MnFeAl2 (P4/mmm)

The starting structure is that of FeAl (Pm-3m), with half of the Fe replaced by Mn in one ordered arrangement.

How was it computed?
Structure relaxed by PBEsol in the program GPAW. Relaxed separately: the machine-learned potential PET-OMat-S.

Computing times, on virtual CPUs of a shared server
Method | k-points | One run
PBEsol (GPAW) | 12×12×6 | 85 s on 6 CPUs
PET-OMat-S | n/a | under 1 s on 1 CPU
One run is the wall time to compute the 4-atom cell from scratch, at fixed geometry with those k-points, plus any analysis of its bands, orbitals and charges, which differs between methods.

The density of states is a broadened average over interpolated bands, and can be 20% or more from the value at the Fermi level itself. The formation energy's elemental references include antiferromagnetic fcc Mn. The Fermi velocity is from interpolated bands, which at times puts it 10 to 20% too low. Bulk MnFeAl2 was computed with parallel spins. At its relaxed geometry under PBEsol, the lower of two antiparallel starts ends within 15 meV per magnetic atom, so the true order is left open. The k-mesh alone can make changes of about 3% in the density of states, so its trend here is hardly resolved.

Where are the atoms?
The crystal is tetragonal, P4/mmm (No. 123), with a = 2.860 Å, c = 5.931 Å. Its sites are Al 2g (0, 0, 0.232); Mn 1d (1/2, 1/2, 1/2); Fe 1c (1/2, 1/2, 0).

What is known of its stability?
At 0 K, PET-OMat-S finds no imaginary vibration in a supercell of 16 atoms.

What does the calculation predict?
Property | Method and value
Formation energy (eV/atom) | PBEsol gives −0.291, PET-OMat-S gives −0.317
Spin moment per atom (μB) | PBEsol gives 0.63
Volume per atom (Å³) | PBEsol gives 12.13, PET-OMat-S gives 12.35
Bulk modulus (GPa) | PET-OMat-S gives 152
Density of states at E_F (states/eV per atom) | PBEsol gives 0.80
Mean Fermi velocity (10⁵ m/s) | PBEsol gives 2.7

It has no band gap in PBEsol, and the states at the Fermi level are mainly Fe d and Mn d.

What has been measured?
The measured saturation moment per atom is 0.4725 μB at 5 K (Khorwal et al., 2024; on samples of about this composition whose sites are disordered; it includes the orbital moment), while PBEsol gives 0.63 μB.